Orthorhombic MoTl2B2 from first principles

MoTl2B2 was modelled from CrAl2B2 (Imm2; itself made from CrB4 by substitution) by replacing Cr by Mo, then replacing Al by Tl.

PBEsol: plane-wave DFT (VASP), gave the structure
PET-MAD-S 1.6: machine-learned potential, relaxed for itself

Computing times, on virtual CPUs of a shared server
Method | k-points | One run
PBEsol (VASP) | 13×13×13 | 3.1 min on 2 CPUs
PET-MAD-S 1.6 | n/a | under 1 s on 1 CPU
One run is the wall time to compute the 5-atom cell from scratch, at fixed geometry with those k-points, plus any analysis of its bands, orbitals and charges, which differs between methods.

The cell's proportions changed by 27% as it relaxed. A machine-learned potential finds that this structure, once disturbed, distorts and gains at least 15 meV per atom. The density of states is a broadened average over interpolated bands, and can be 20% or more from the value at the Fermi level itself.

The crystal is orthorhombic (Imm2). Its primitive cell in fractional coordinates:
a, b, c = 5.545, 5.545, 5.545 Å; α, β, γ = 145.46°, 70.76°, 120.39°
B 0.6391 0.2325 0.4065
B 0.826 0.2325 0.5935
Tl 0.1205 0.8013 0.3192
Tl 0.4821 0.8013 0.6808
Mo 0.9322 0.9322 0

At 0 K, PET-MAD-S 1.6 finds it unstable against strain. In PBEsol it is unstable against its elements.

Formation energy (eV/atom): PBEsol gives 0.637, PET-MAD-S 1.6 gives 0.668
Volume per atom (Å³): PBEsol gives 16.41, PET-MAD-S 1.6 gives 17.23
Density of states at E_F (states/eV per atom): PBEsol gives 0.39

It has no band gap in PBEsol.